Computed properties of La2PtGa (P21/m)

The starting structure is a calculated one from the Alexandria database (agm003628863).

Method
r2SCAN: meta-GGA DFT (our DFT code), gave the structure
HSE06: hybrid DFT (our DFT code), at the r2SCAN geometry
PBEsol: plane-wave DFT (our DFT code), relaxed for itself
MACE-MPA-0: machine-learned potential, relaxed for itself

Computing times, on virtual CPUs of a shared AMD EPYC server
Method | k-points | One run
r2SCAN (our DFT code) | 6×8×5 | 2 min on 1 CPU
r2SCAN (VASP) | 6×8×5 | not given
PBEsol (our DFT code) | 6×8×5 | 68 s on 1 CPU
OFR2 (VASP) | 6×8×5 | not given
r2SCAN+SOC (our DFT code) | 6×8×5 | 1.7 min on 4 CPUs
HSE06 (our DFT code) | 6×8×5 | 91 s on 8 CPUs
MACE-MPA-0 | n/a | under 1 s on 1 CPU
One run is the wall time to compute the 8-atom cell from scratch, at fixed geometry with those k-points, plus any analysis of its bands, orbitals and charges, which differs between methods.

HSE06 tends to make a metal's bands too wide and its moments too large, so a GGA is often nearer to measurement. The density of states is a broadened average over interpolated bands, and can be 20% or more from the value at the Fermi level itself.

Structure
The crystal is monoclinic (P21/m). Its primitive cell in POSCAR format:
La2PtGa
1.0
6.1443 0 -0.0533
0 4.4009 0
-3.0106 0 7.971
Ga La Pt
2 4 2
Direct
0.6328 0.75 0.2933
0.3672 0.25 0.7067
0.1825 0.75 0.4108
0.8175 0.25 0.5892
0.7182 0.75 0.945
0.2818 0.25 0.055
0.1377 0.75 0.792
0.8623 0.25 0.208

Properties
Formation energy (eV/atom): r2SCAN gives −0.932, PBEsol gives −0.806, MACE-MPA-0 gives −0.864
Volume per atom (Å³): r2SCAN gives 26.85, PBEsol gives 25.61, MACE-MPA-0 gives 26.55
Bulk modulus (GPa): PBEsol gives 66, MACE-MPA-0 gives 57
Density of states at E_F (states/eV per atom): r2SCAN gives 0.82, HSE06 gives 0.68, PBEsol gives 0.99
Shear modulus (GPa): PBEsol gives 11, MACE-MPA-0 gives 13
Debye temperature from elasticity (K): PBEsol gives 129, MACE-MPA-0 gives 140
Highest phonon at Γ (cm⁻¹): PBEsol gives 159, MACE-MPA-0 gives 132

It has no band gap in r2SCAN. It has none in HSE06 either.

Stability
At 0 K, PBEsol finds no imaginary vibration at the zone centre.